Relaxed structures: Li

In pure Li, one Li atom in 72 was replaced by Sc, Ga or Ag. All runs used one cell of 72 atoms, in which the atoms and the lattice relaxed.

Li (P-3m1), relaxed in PBEsol (GPAW):
{"group": "P-3m1", "cell": {"a": 3.069, "c": 4.998}, "sites": [["Li", "2d", "1/3", "2/3", 0.7499]]}

Sc substituting for Li in Li (P-3m1), 1 in 72, relaxed in PBEsol (GPAW):
{"group": "R3m", "cell": {"a": 18.397, "c": 15.009}, "sites": [["Li", "3a", 0, 0, 0.3046], ["Li", "3a", 0, 0, 0.6403], ["Li", "9b", 0.0005, 0.5002, 0.3054], ["Li", "9b", 0.0553, 0.1105, 0.4724], ["Li", "9b", 0.0564, 0.1128, 0.8037], ["Li", "9b", 0.0564, 0.1129, 0.1416], ["Li", "9b", 0.1667, 0.3334, 0.3063], ["Li", "9b", 0.1671, 0.3341, 0.9713], ["Li", "9b", 0.2184, 0.1092, 0.1366], ["Li", "9b", 0.2185, 0.1093, 0.8074], ["Li", "9b", 0.2221, 0.4442, 0.1395], ["Li", "18c", 0, 0.167, 0.6379], ["Li", "18c", 0, 0.3351, 0.972], ["Li", "18c", 0.0004, 0.1696, 0.9717], ["Li", "18c", 0.0546, 0.4442, 0.139], ["Li", "18c", 0.0547, 0.4441, 0.472], ["Li", "18c", 0.0555, 0.4444, 0.8054], ["Li", "18c", 0.1666, 0.4995, 0.9737], ["Sc", "3a", 0, 0, 0.9727]]}

Ga substituting for Li in Li (P-3m1), 1 in 72, relaxed in PBEsol (GPAW):
{"group": "R3m", "cell": {"a": 18.286, "c": 14.957}, "sites": [["Ga", "3a", 0, 0, 0.8055], ["Li", "3a", 0, 0, 0.1384], ["Li", "3a", 0, 0, 0.4726], ["Li", "9b", 0.0021, 0.501, 0.473], ["Li", "9b", 0.0528, 0.1055, 0.6467], ["Li", "9b", 0.0528, 0.1057, 0.9646], ["Li", "9b", 0.0552, 0.1104, 0.3056], ["Li", "9b", 0.1671, 0.3342, 0.1378], ["Li", "9b", 0.1673, 0.3346, 0.4723], ["Li", "9b", 0.2212, 0.1106, 0.3054], ["Li", "9b", 0.2215, 0.4429, 0.6394], ["Li", "9b", 0.2217, 0.4434, 0.3049], ["Li", "18c", 0.0004, 0.1659, 0.1372], ["Li", "18c", 0.0009, 0.1657, 0.4736], ["Li", "18c", 0.0028, 0.3356, 0.4723], ["Li", "18c", 0.0547, 0.2764, 0.9719], ["Li", "18c", 0.0549, 0.2765, 0.3051], ["Li", "18c", 0.055, 0.2757, 0.6399], ["Li", "18c", 0.1587, 0.0009, 0.8057]]}

Ag substituting for Li in Li (P-3m1), 1 in 72, relaxed in PBEsol (GPAW):
{"group": "R3m", "cell": {"a": 18.317, "c": 14.939}, "sites": [["Ag", "3a", 0, 0, 0.9722], ["Li", "3a", 0, 0, 0.3046], ["Li", "3a", 0, 0, 0.6402], ["Li", "9b", 0.0019, 0.5009, 0.6395], ["Li", "9b", 0.0531, 0.1062, 0.8129], ["Li", "9b", 0.0532, 0.1064, 0.132], ["Li", "9b", 0.0554, 0.1107, 0.4723], ["Li", "9b", 0.167, 0.3339, 0.3046], ["Li", "9b", 0.1675, 0.3351, 0.6388], ["Li", "9b", 0.2212, 0.4423, 0.8064], ["Li", "9b", 0.2217, 0.4433, 0.4716], ["Li", "9b", 0.222, 0.111, 0.472], ["Li", "18c", 0.0003, 0.1661, 0.3037], ["Li", "18c", 0.0008, 0.1663, 0.6406], ["Li", "18c", 0.0021, 0.3351, 0.6388], ["Li", "18c", 0.0544, 0.2759, 0.1384], ["Li", "18c", 0.0548, 0.2756, 0.8068], ["Li", "18c", 0.0549, 0.277, 0.4715], ["Li", "18c", 0.1596, 0.0007, 0.9723]]}
